Relaxed structures: LiNb3O8

In LiNb3O8, a fraction x of the Nb atoms was replaced by Ta. Every composition used one cell of 12 atoms with 3 of these sites, and the atoms and the lattice relaxed.

LiNb3O8 (Cm), relaxed in SCAN+rVV10 (VASP):
{"group": "Cm", "cell": {"a": 12.927, "b": 3.82, "c": 6.724, "beta": 108.07}, "sites": [["Li", "2a", 0.0009, 0, 0.9997], ["Nb", "2a", 0.0812, 0, 0.5615], ["Nb", "2a", 0.2828, 0, 0.0149], ["Nb", "2a", 0.3835, 0, 0.6136], ["O", "2a", 0.0442, 0.5, 0.5929], ["O", "2a", 0.0473, 0, 0.2911], ["O", "2a", 0.134, 0, 0.9117], ["O", "2a", 0.2373, 0, 0.6345], ["O", "2a", 0.305, 0.5, 0.9871], ["O", "2a", 0.3169, 0, 0.3055], ["O", "2a", 0.4207, 0.5, 0.6036], ["O", "2a", 0.4261, 0, 0.9066]]}

LiTaNb2O8 (Cm), relaxed in PBEsol (our DFT code):
{"group": "Cm", "cell": {"a": 12.955, "b": 3.832, "c": 6.733, "beta": 107.78}, "sites": [["Li", "2a", 0.003, 0, 0.006], ["Nb", "2a", 0.2842, 0, 0.012], ["Nb", "2a", 0.3818, 0, 0.6093], ["O", "2a", 0.0442, 0.5, 0.5959], ["O", "2a", 0.0477, 0, 0.2932], ["O", "2a", 0.1349, 0, 0.9087], ["O", "2a", 0.2369, 0, 0.6325], ["O", "2a", 0.304, 0.5, 0.988], ["O", "2a", 0.3185, 0, 0.3041], ["O", "2a", 0.4211, 0.5, 0.6025], ["O", "2a", 0.4236, 0, 0.9038], ["Ta", "2a", 0.0801, 0, 0.5667]]}

LiTaNb2O8 (Cm), relaxed in SCAN+rVV10 (VASP):
{"group": "Cm", "cell": {"a": 12.91, "b": 3.816, "c": 6.741, "beta": 108.14}, "sites": [["Li", "2a", 0.4984, 0.5, 0.9977], ["Nb", "2a", 0.1174, 0.5, 0.3863], ["Nb", "2a", 0.2167, 0.5, 0.9838], ["O", "2a", 0.0743, 0.5, 0.0945], ["O", "2a", 0.0784, 0, 0.3968], ["O", "2a", 0.183, 0.5, 0.6942], ["O", "2a", 0.1949, 0, 0.0128], ["O", "2a", 0.2631, 0.5, 0.3666], ["O", "2a", 0.3658, 0.5, 0.09], ["O", "2a", 0.4534, 0.5, 0.7107], ["O", "2a", 0.4549, 0, 0.4059], ["Ta", "2a", 0.4196, 0.5, 0.4382]]}

LiTa2NbO8 (Cm), relaxed in PBEsol (our DFT code):
{"group": "Cm", "cell": {"a": 12.967, "b": 3.844, "c": 6.699, "beta": 107.53}, "sites": [["Li", "2a", 0.0044, 0, 0.0061], ["Nb", "2a", 0.382, 0, 0.6061], ["O", "2a", 0.0435, 0.5, 0.5948], ["O", "2a", 0.0497, 0, 0.294], ["O", "2a", 0.1338, 0, 0.9078], ["O", "2a", 0.2375, 0, 0.6365], ["O", "2a", 0.3031, 0.5, 0.9907], ["O", "2a", 0.3181, 0, 0.3039], ["O", "2a", 0.421, 0.5, 0.6023], ["O", "2a", 0.4224, 0, 0.904], ["Ta", "2a", 0.0803, 0, 0.5686], ["Ta", "2a", 0.2842, 0, 0.008]]}

LiTa2NbO8 (Cm), relaxed in SCAN+rVV10 (VASP):
{"group": "Cm", "cell": {"a": 12.918, "b": 3.824, "c": 6.714, "beta": 108.03}, "sites": [["Li", "2a", 0.0018, 0, 0.0013], ["Nb", "2a", 0.3826, 0, 0.6114], ["O", "2a", 0.0445, 0.5, 0.5938], ["O", "2a", 0.0473, 0, 0.29], ["O", "2a", 0.134, 0, 0.9096], ["O", "2a", 0.2372, 0, 0.635], ["O", "2a", 0.3048, 0.5, 0.9888], ["O", "2a", 0.3171, 0, 0.3056], ["O", "2a", 0.4215, 0.5, 0.604], ["O", "2a", 0.4245, 0, 0.9061], ["Ta", "2a", 0.0805, 0, 0.5636], ["Ta", "2a", 0.2841, 0, 0.0136]]}

LiTa3O8 (Cm), relaxed in PBEsol (our DFT code) (doubtful: two programs disagree under PBEsol):
{"group": "Cm", "cell": {"a": 12.957, "b": 3.848, "c": 6.711, "beta": 107.51}, "sites": [["Li", "2a", 0.0047, 0, 0.0077], ["O", "2a", 0.0425, 0.5, 0.5952], ["O", "2a", 0.0494, 0, 0.2957], ["O", "2a", 0.1341, 0, 0.9066], ["O", "2a", 0.2374, 0, 0.6339], ["O", "2a", 0.3021, 0.5, 0.9889], ["O", "2a", 0.3192, 0, 0.303], ["O", "2a", 0.4197, 0.5, 0.6022], ["O", "2a", 0.4227, 0, 0.9054], ["Ta", "2a", 0.0808, 0, 0.5699], ["Ta", "2a", 0.2852, 0, 0.0085], ["Ta", "2a", 0.3823, 0, 0.6058]]}

LiTa3O8 (Cm), relaxed in SCAN+rVV10 (VASP):
{"group": "Cm", "cell": {"a": 12.903, "b": 3.827, "c": 6.72, "beta": 108.03}, "sites": [["Li", "2a", 0.002, 0, 0.0023], ["O", "2a", 0.0434, 0.5, 0.594], ["O", "2a", 0.0469, 0, 0.2912], ["O", "2a", 0.1343, 0, 0.9083], ["O", "2a", 0.2372, 0, 0.6326], ["O", "2a", 0.3041, 0.5, 0.9878], ["O", "2a", 0.3182, 0, 0.3052], ["O", "2a", 0.4203, 0.5, 0.6041], ["O", "2a", 0.4248, 0, 0.9076], ["Ta", "2a", 0.0809, 0, 0.5647], ["Ta", "2a", 0.2851, 0, 0.014], ["Ta", "2a", 0.3829, 0, 0.611]]}
